Relaxed structures: InVC2

In InVC2, every V atom was replaced by Nb or Ta. Each began in the structure of InVC2, and the atoms and the lattice relaxed within its symmetry.

InNbC2 (P63mc), held on the lattice of InVC2, relaxed in PBEsol (VASP):
{"group": "P6_3mc", "cell": {"a": 3.417, "c": 10.792}, "sites": [["C", "2a", 0, 0, 0.0103], ["C", "2b", "1/3", "2/3", 0.2372], ["In", "2b", "1/3", "2/3", 0.4406], ["Nb", "2a", 0, 0, 0.188]]}
